Relaxed structures: CsHgTlCl6

A uniaxial stress strained CsHgTlCl6 along [11-20]. Positive strain is tensile. The atoms and the rest of the lattice relaxed, so that the only stress is the imposed one.

CsHgTlCl6 (P312), relaxed in HSE06 (VASP):
{"group": "P312", "cell": {"a": 6.913, "c": 7.761}, "sites": [["Cl", "6l", 0.0095, 0.3808, 0.3052], ["Cs", "1a", 0, 0, 0], ["Hg", "1f", "2/3", "1/3", 0.5], ["Tl", "1d", "1/3", "2/3", 0.5]]}

CsHgTlCl6 (P312), relaxed in PBEsol (Quantum ESPRESSO):
{"group": "P312", "cell": {"a": 6.838, "c": 7.624}, "sites": [["Cl", "6l", 0.007, 0.3776, 0.3009], ["Cs", "1a", 0, 0, 0], ["Hg", "1f", "2/3", "1/3", 0.5], ["Tl", "1d", "1/3", "2/3", 0.5]]}

CsHgTlCl6 (P312), +1% uniaxial strain along [11-20], relaxed in HSE06 (VASP):
{"group": "C2", "cell": {"a": 6.983, "b": 11.882, "c": 7.748, "beta": 90.75}, "sites": [["Cl", "4c", 0.1216, 0.4958, 0.6962], ["Cl", "4c", 0.1803, 0.1901, 0.696], ["Cl", "4c", 0.1957, 0.8147, 0.693], ["Cs", "2a", 0, 0.9988, 0], ["Hg", "2b", 0, 0.668, 0.5], ["Tl", "2b", 0, 0.332, 0.5]]}

CsHgTlCl6 (P312), +1% uniaxial strain along [11-20], relaxed in PBEsol (Quantum ESPRESSO):
{"group": "C2", "cell": {"a": 6.907, "b": 11.763, "c": 7.609, "beta": 90.6}, "sites": [["Cl", "4c", 0.1245, 0.4969, 0.7003], ["Cl", "4c", 0.1827, 0.1883, 0.6998], ["Cl", "4c", 0.1943, 0.815, 0.6983], ["Cs", "2a", 0, 0.9992, 0], ["Hg", "2b", 0, 0.668, 0.5], ["Tl", "2b", 0, 0.3323, 0.5]]}

CsHgTlCl6 (P312), +1% uniaxial strain along [11-20], relaxed in r2SCAN (VASP):
{"group": "C2", "cell": {"a": 6.938, "b": 11.819, "c": 7.775, "beta": 90.6}, "sites": [["Cl", "4c", 0.1271, 0.4962, 0.6965], ["Cl", "4c", 0.1802, 0.1875, 0.6962], ["Cl", "4c", 0.1941, 0.8166, 0.6947], ["Cs", "2a", 0, 0.9991, 0], ["Hg", "2b", 0, 0.6681, 0.5], ["Tl", "2b", 0, 0.3323, 0.5]]}

CsHgTlCl6 (P312), +2% uniaxial strain along [11-20], relaxed in HSE06 (VASP):
{"group": "C2", "cell": {"a": 7.052, "b": 11.805, "c": 7.731, "beta": 91.38}, "sites": [["Cl", "4c", 0.1193, 0.4963, 0.6977], ["Cl", "4c", 0.1799, 0.1898, 0.6971], ["Cl", "4c", 0.1966, 0.815, 0.6917], ["Cs", "2a", 0, 0.9976, 0], ["Hg", "2b", 0, 0.6693, 0.5], ["Tl", "2b", 0, 0.331, 0.5]]}

CsHgTlCl6 (P312), +2% uniaxial strain along [11-20], relaxed in PBEsol (Quantum ESPRESSO):
{"group": "C2", "cell": {"a": 6.976, "b": 11.688, "c": 7.59, "beta": 91.17}, "sites": [["Cl", "4c", 0.123, 0.4973, 0.7016], ["Cl", "4c", 0.1836, 0.1878, 0.7003], ["Cl", "4c", 0.1962, 0.8153, 0.6976], ["Cs", "2a", 0, 0.9985, 0], ["Hg", "2b", 0, 0.6693, 0.5], ["Tl", "2b", 0, 0.3313, 0.5]]}

CsHgTlCl6 (P312), +2% uniaxial strain along [11-20], relaxed in r2SCAN (VASP):
{"group": "C2", "cell": {"a": 7.007, "b": 11.744, "c": 7.753, "beta": 91.18}, "sites": [["Cl", "4c", 0.1257, 0.4966, 0.6977], ["Cl", "4c", 0.1812, 0.1871, 0.6969], ["Cl", "4c", 0.1961, 0.8169, 0.6942], ["Cs", "2a", 0, 0.9982, 0], ["Hg", "2b", 0, 0.6694, 0.5], ["Tl", "2b", 0, 0.3313, 0.5]]}

CsHgTlCl6 (P312), +3% uniaxial strain along [11-20], relaxed in HSE06 (VASP):
{"group": "C2", "cell": {"a": 7.122, "b": 11.737, "c": 7.712, "beta": 91.94}, "sites": [["Cl", "4c", 0.1173, 0.4967, 0.6991], ["Cl", "4c", 0.1799, 0.1895, 0.698], ["Cl", "4c", 0.1979, 0.8153, 0.6907], ["Cs", "2a", 0, 0.9965, 0], ["Hg", "2b", 0, 0.6704, 0.5], ["Tl", "2b", 0, 0.3302, 0.5]]}

CsHgTlCl6 (P312), +3% uniaxial strain along [11-20], relaxed in PBEsol (Quantum ESPRESSO):
{"group": "C2", "cell": {"a": 7.044, "b": 11.618, "c": 7.564, "beta": 91.71}, "sites": [["Cl", "4c", 0.1213, 0.4976, 0.7031], ["Cl", "4c", 0.1844, 0.1874, 0.7011], ["Cl", "4c", 0.1982, 0.8156, 0.6971], ["Cs", "2a", 0, 0.9977, 0], ["Hg", "2b", 0, 0.6706, 0.5], ["Tl", "2b", 0, 0.3304, 0.5]]}

CsHgTlCl6 (P312), +3% uniaxial strain along [11-20], relaxed in r2SCAN (VASP):
{"group": "C2", "cell": {"a": 7.076, "b": 11.675, "c": 7.728, "beta": 91.73}, "sites": [["Cl", "4c", 0.1241, 0.4969, 0.6991], ["Cl", "4c", 0.182, 0.1867, 0.6976], ["Cl", "4c", 0.1981, 0.8171, 0.6938], ["Cs", "2a", 0, 0.9973, 0], ["Hg", "2b", 0, 0.6707, 0.5], ["Tl", "2b", 0, 0.3305, 0.5]]}

CsHgTlCl6 (P312), +3% uniaxial strain along [11-20], other dimensions held, relaxed in HSE06 (VASP):
{"group": "C2", "cell": {"a": 7.121, "b": 11.974, "c": 7.761, "beta": 90.0}, "sites": [["Cl", "4c", 0.1133, 0.504, 0.3044], ["Cl", "4c", 0.1757, 0.8081, 0.3048], ["Cl", "4c", 0.1927, 0.1869, 0.3104], ["Cs", "2a", 0, 0.002, 0], ["Hg", "2b", 0, 0.3316, 0.5], ["Tl", "2b", 0, 0.6683, 0.5]]}

CsHgTlCl6 (P312), +3% uniaxial strain along [11-20], other dimensions held, relaxed in PBEsol (Quantum ESPRESSO):
{"group": "C2", "cell": {"a": 7.044, "b": 11.845, "c": 7.624, "beta": 90.0}, "sites": [["Cl", "4c", 0.1186, 0.503, 0.3008], ["Cl", "4c", 0.1806, 0.8102, 0.3018], ["Cl", "4c", 0.1935, 0.1865, 0.3041], ["Cs", "2a", 0, 0.0012, 0], ["Hg", "2b", 0, 0.3314, 0.5], ["Tl", "2b", 0, 0.668, 0.5]]}

CsHgTlCl6 (P312), +3% uniaxial strain along [11-20], other dimensions held, relaxed in r2SCAN (VASP):
{"group": "C2", "cell": {"a": 7.075, "b": 11.898, "c": 7.792, "beta": 90.0}, "sites": [["Cl", "4c", 0.1208, 0.5037, 0.3044], ["Cl", "4c", 0.1778, 0.8112, 0.3054], ["Cl", "4c", 0.1931, 0.1847, 0.3079], ["Cs", "2a", 0, 0.0014, 0], ["Hg", "2b", 0, 0.3314, 0.5], ["Tl", "2b", 0, 0.668, 0.5]]}
